Ti4TaRu5 (P4/mmm)

The starting structure is a calculated one from the Alexandria database (agm003638381).

We optimised the atoms and lattice with plane-wave r2SCAN in our DFT code, keeping the symmetry. We then ran the hybrid HSE06 (our DFT code) on the result. For comparison we relaxed it with PBEsol (our DFT code) and the machine-learned potential MACE-MPA-0.

Computing times, on virtual CPUs of a shared AMD EPYC server
Method | k-points | One run
r2SCAN (our DFT code) | 10×10×2 | 57 s on 1 CPU
r2SCAN (VASP) | 10×10×2 | not given
PBEsol (our DFT code) | 10×10×2 | 37 s on 1 CPU
r2SCAN+SOC (our DFT code) | 10×10×2 | 71 s on 2 CPUs
HSE06 (our DFT code) | 10×10×2 | 41 s on 6 CPUs
MACE-MPA-0 | n/a | under 1 s on 1 CPU
One run is the wall time to compute the 10-atom cell from scratch, at fixed geometry with those k-points, plus any analysis of its bands, orbitals and charges, which differs between methods.

HSE06 tends to make a metal's bands too wide and its moments too large, so a GGA is often nearer to measurement. The density of states is a broadened average over interpolated bands, and can be 20% or more from the value at the Fermi level itself.

{"space_group": "P4/mmm (No. 123)", "abc_angstrom": [3.082, 3.082, 15.435], "angles": [90, 90, 90], "sites": [["Ti", "2g", 0, 0, 0.2049], ["Ti", "2g", 0, 0, 0.4017], ["Ru", "1d", 0.5, 0.5, 0.5], ["Ru", "2h", 0.5, 0.5, 0.1037], ["Ru", "2h", 0.5, 0.5, 0.3013], ["Ta", "1a", 0, 0, 0]]}

Property | r2SCAN | HSE06 | PBEsol | MACE-MPA-0
Formation energy (eV/atom) | −0.760 | n/a | −0.672 | −0.684
Volume per atom (Å³) | 14.67 | n/a | 14.39 | 14.81
Bulk modulus (GPa) | n/a | n/a | 241 | 229
Density of states at E_F (states/eV per atom) | 0.40 | 0.24 | 0.43 | n/a
Shear modulus (GPa) | n/a | n/a | 110 | 84
Debye temperature from elasticity (K) | n/a | n/a | 450 | 396
Highest phonon at Γ (cm⁻¹) | n/a | n/a | 357 | 338

It has no band gap in r2SCAN, and the states at the Fermi level are mainly Ti d and Ru d. It has none in HSE06 either. With 14×14×3 k-points in place of 10×10×2, r2SCAN gives a density of states at E_F of 0.33 states/eV per atom.

At 0 K, PBEsol finds no imaginary vibration at the zone centre.